Relaxed structures: SnSi3O8

Hydrostatic pressure was applied to SnSi3O8. The atoms and the lattice relaxed at each pressure.

SnSi3O8 (Fmm2), at 1 GPa, relaxed in PBE (GPAW):
{"group": "Fmm2", "cell": {"a": 5.465, "b": 13.072, "c": 13.648}, "sites": [["O", "8b", 0.25, 0.25, 0.0159], ["O", "8c", 0, 0.1009, 0.0964], ["O", "8c", 0, 0.127, 0.899], ["O", "8d", 0.2389, 0, 0.2352], ["Si", "4a", 0, 0, 0.1664], ["Si", "8c", 0, 0.1822, 0.0068], ["Sn", "4a", 0, 0, 0.8271]]}

SnSi3O8 (Fmm2), at 2 GPa, relaxed in PBE (GPAW):
{"group": "Fmm2", "cell": {"a": 5.456, "b": 13.047, "c": 13.551}, "sites": [["O", "8b", 0.25, 0.25, 0.0166], ["O", "8c", 0, 0.1007, 0.0962], ["O", "8c", 0, 0.1284, 0.8977], ["O", "8d", 0.239, 0, 0.2356], ["Si", "4a", 0, 0, 0.1667], ["Si", "8c", 0, 0.1826, 0.0067], ["Sn", "4a", 0, 0, 0.8278]]}

SnSi3O8 (Fmm2), at 3 GPa, relaxed in PBE (GPAW):
{"group": "Fmm2", "cell": {"a": 5.449, "b": 13.029, "c": 13.439}, "sites": [["O", "8b", 0.25, 0.25, 0.0174], ["O", "8c", 0, 0.1005, 0.0959], ["O", "8c", 0, 0.1301, 0.8962], ["O", "8d", 0.2392, 0, 0.236], ["Si", "4a", 0, 0, 0.167], ["Si", "8c", 0, 0.183, 0.0066], ["Sn", "4a", 0, 0, 0.8288]]}

SnSi3O8 (Fmm2), at 4 GPa, relaxed in PBE (GPAW):
{"group": "Fmm2", "cell": {"a": 5.442, "b": 13.023, "c": 13.305}, "sites": [["O", "8b", 0.25, 0.25, 0.4816], ["O", "8c", 0, 0.1001, 0.9046], ["O", "8c", 0, 0.132, 0.1056], ["O", "8d", 0.2393, 0, 0.7634], ["Si", "4a", 0, 0, 0.8326], ["Si", "8c", 0, 0.1835, 0.9936], ["Sn", "4a", 0, 0, 0.17]]}
